Relaxed structures: TiSnS4

One point defect at a time was put into TiSnS4: S vacancy (next to 3 Sn); S vacancy (next to 3 Ti); Sn vacancy. The perfect cell has 24 atoms. Its lattice was held, and the atoms relaxed.

A neutral S vacancy (next to 3 Sn) in TiSnS4 (P-3m1), 24-atom cell, relaxed in PBE+D3(BJ) (VASP):
23
Lattice="7.0607 0 0 -3.5303 6.1147 0 0 0 11.3549" pbc="T T T"
Sn 0.009 6.103 0.017
Sn -1.438 2.861 0.666
S 1.79 5.075 1.474
S 3.268 2.038 1.551
S -1.902 5.312 1.552
S 5.259 1.045 4.275
S 1.711 1.058 4.3
S -0.051 4.076 4.264
S 3.458 4.11 4.295
Ti 3.394 0.108 5.608
Ti -1.691 3.065 5.665
Ti 1.75 3.112 5.671
Ti 3.415 6.048 5.663
S 3.481 2.038 7.003
S -0.058 2.077 7.025
S -1.795 5.118 6.992
S 1.736 5.11 7.032
S 1.794 0.995 9.755
S 3.848 3.888 9.829
S 5.323 1.052 9.912
S -0.021 4.025 9.912
Sn 1.925 3.116 11.104
Sn 3.554 5.938 11.106
